Crystal record: Ba2Al7Sn (P-4m2)

This crystal was built from Ba2Al7Ge (P-4m2) by replacing Ge by Sn.

Method
Our DFT code relaxed the cell in r2SCAN, with our DFT code's soft PAW datasets, plane waves to 500 eV, Gaussian smearing of 0.1 eV. A copy was also relaxed with PBEsol (our DFT code) and the machine-learned potential PET-OMat-S.

Computing times, on virtual CPUs of a shared AMD EPYC server
Method | k-points | One run
r2SCAN (our DFT code) | 8×8×3 | 48 s on 1 CPU
PBEsol (our DFT code) | 8×8×3 | 28 s on 1 CPU
OFR2 (VASP) | 8×8×3 | not given
r2SCAN+SOC (our DFT code) | 8×8×3 | 86 s on 1 CPU
HSE06 (our DFT code) | 8×8×3 | 72 s on 4 CPUs
PET-OMat-S | n/a | under 1 s on 1 CPU
One run is the wall time to compute the 10-atom cell from scratch, at fixed geometry with those k-points, plus any analysis of its bands, orbitals and charges, which differs between methods.

The resistivity is only the part that phonons cause in a perfect, ordered crystal, by the Boltzmann equation with harmonic phonons and no thermal expansion. In tests, half of 74 compounds measured 1.1 to 2 times r2SCAN's value, or 1.2 to 2.1 times PBEsol's, in part from their defects. A quarter measured more, carbides often several times as much, and a few about a third less than was computed. The mean over directions is the inverse of the mean conductivity, and is near a polycrystal's value.

Properties
Formation energy (eV/atom): r2SCAN gives −0.289, PBEsol gives −0.266, PET-OMat-S gives −0.251
Volume per atom (Å³): r2SCAN gives 24.59, PBEsol gives 23.84, PET-OMat-S gives 24.83
Resistivity from phonons at 300 K (mean over directions), in μΩ cm: r2SCAN gives 19.5, PBEsol gives 19.4
Bulk modulus (GPa): PBEsol gives 53, PET-OMat-S gives 49

It has no band gap in r2SCAN, and the states at the Fermi level are mainly Al p. It has none in HSE06 either.

Stability
At 0 K, r2SCAN finds no imaginary vibration in a supercell of 180 atoms.

Structure
The crystal is tetragonal (P-4m2). Its primitive cell in POSCAR format:
Ba2Al7Sn
1.0
4.6875 0 0
0 4.6875 0
0 0 11.191
Al Sn Ba
7 1 2
Direct
0 0 0
0.5 0.5 0
0.5 0.5 0.5
0 0.5 0.6343
0.5 0 0.3657
0 0.5 0.8739
0.5 0 0.1261
0 0 0.5
0 0.5 0.2456
0.5 0 0.7544